Crystal record: Al3P2N (P3m1)

Al3P2N was derived from Al3P2As (P3m1; itself made from AlP by substitution) by replacing As by N.

How was it computed?
VASP relaxed the cell in PBEsol, with PBE PAW potentials (N, Al, P), a 520 eV cutoff, Gaussian smearing of 0.1 eV. That geometry also served for r2SCAN (VASP). A copy was also relaxed with the machine-learned potential PET-OMat-S.

Computing times, on virtual CPUs of a shared server
Method | k-points | One run
PBEsol (VASP) | 11×11×4 | 46 s on 1 CPU
r2SCAN (VASP) | 11×11×4 | 4.4 min on 1 CPU
PET-OMat-S | n/a | under 1 s on 1 CPU
One run is the wall time to compute the 6-atom cell from scratch, at fixed geometry with those k-points, plus any analysis of its bands, orbitals and charges, which differs between methods.

The formation energy's elemental references include orthorhombic P. The hardness isn't simulated, but is estimated as 0.151 times the shear modulus, by Teter's empirical rule. In tests on known covalent crystals, that was typically within 20% of the measured hardness, and at times 50% off. It leaves out the hardening of real samples by alloying, dopants and other defects.

Where are the atoms?
Trigonal, P3m1 (No. 156), with a = 3.604 Å, c = 8.978 Å
Al 1a (0, 0, 0.037), 1c (2/3, 1/3, 0.668), 1b (1/3, 2/3, 0.303)
P 1c (2/3, 1/3, 0.930), 1b (1/3, 2/3, 0.564)
N 1a (0, 0, 0.248)

What does the calculation predict?
Property | PBEsol | PET-OMat-S | r2SCAN
Band gap (eV) | 0.02 | n/a | 0.50
Formation energy (eV/atom) | −0.590 | −0.607 | n/a
Volume per atom (Å³) | 16.84 | 17.19 | n/a
Bulk modulus (GPa) | 102 | 95 | n/a
Vickers hardness estimate (GPa) | 7.2 | 6.8 | n/a
Harmonic-mean electron mass (m_e) | n/a | n/a | 0.210

The PBEsol gap is so narrow that the bands may be crossed or inverted.

What is known of its stability?
At 0 K, PBEsol finds no imaginary vibration at the zone centre.